Magnetic moments of SrV2AgO6 (Cmmm)

The starting structure is that of NaSrNb2O6 (Cmmm), with Nb replaced by V, and Na replaced by Ag.

Method
VASP relaxed the atoms and the lattice in PBE+U, with PBE PAW potentials (O, V_pv, Sr_sv, Ag), a 520 eV cutoff, Gaussian smearing of 0.05 eV, U = 3.25 eV on V d and 4×4×6 k-points along the computed cell's own vectors. r2SCAN was run once at that geometry, with no U, from the same starting spins. The spins are collinear and spin–orbit coupling is left out, so no moment has an orbital part. An atom's moment is the part within a sphere round it, so the atoms' moments needn't add up to the cell's. In a test, such moments on V to Ni lay typically 0.2 to 0.4 μB from measured ordered moments. In a test, a search of spin orders like the one below ended with antiparallel spins for three in four known antiferromagnets, and with parallel ones for seven in eight ferromagnets.

Computing times, on virtual CPUs of a shared server
Method | k-points | Work | Runs | Total CPU time
PBE+U (VASP) | 4×4×6 | 1 cell of 10 atoms, relaxed | 11 | 90 min
r2SCAN (VASP) | 4×4×6 | 1 cell of 10 atoms, fixed geometry | 1 | 6.6 min
A total includes any relaxation, mostly from another method's geometry, and further runs for band edges, spin states, other properties or references, whose cells and meshes can differ.

A machine-learned potential finds that the relaxed structure, once disturbed, distorts and gains about 41 meV per atom or more. The relaxed crystal lies within 0.1 Å of the higher symmetry P4/mmm. In a test of crystals so near a higher symmetry, about one in twenty had stopped over 1 meV per atom short of its minimum. In a metal, r2SCAN tends to overstate moments. The PBE+U formation energy is against the pure elements, each relaxed by the same method but with no U on V. It includes the fitted corrections of Wang et al. (2021) that the Materials Project uses: −0.687 eV for each O and −1.700 eV for each V. In a test on known compounds, such values lay typically 0.05 eV per atom from measured enthalpies, and over 0.18 in one case of ten. It doesn't show whether the crystal is stable against other compounds.

Structure
The crystal is orthorhombic, Cmmm (No. 65), with a = 7.681 Å, b = 7.691 Å, c = 3.876 Å. These and the sites are of the conventional cell, and the computed one has 10 atoms.

Element | Site | Position | Spin moment in PBE+U (μB) | Spin moment in r2SCAN (μB)
O | 4i | 0, 0.2421, 0 | −0.08 | −0.05
O | 4g | 0.2483, 0, 0 | −0.08 | −0.05
O | 4f | 1/4, 1/4, 1/2 | −0.07 | −0.04
V | 4e | 1/4, 1/4, 0 | 0.73 | 0.63
Sr | 2d | 0, 0, 1/2 | 0.00 | 0.00
Ag | 2c | 0, 1/2, 1/2 | −0.03 | −0.02

Results
Property | Method and value
Net spin moment of the 10-atom cell | PBE+U gives 1.00 μB, r2SCAN gives 1.00 μB
Formation energy | PBE+U gives −2.249 eV/atom
Volume | PBE+U gives 11.45 Å³ per atom

In PBE+U the state given has parallel spins, and no gap or one of under 0.1 eV. Its spins started with sizes of 3 μB on V. The crystal was first relaxed from a start with parallel spins, and two other patterns of signs were then tried at that geometry. The first state is the one given. The nearest other had antiparallel spins that cancel, and lay 56 meV per atom of V above it. An order that wasn't tried may lie lower. The relaxation kept the symmetry of the atoms and their starting spins. Any distortions of under 0.02 Å were then averaged out.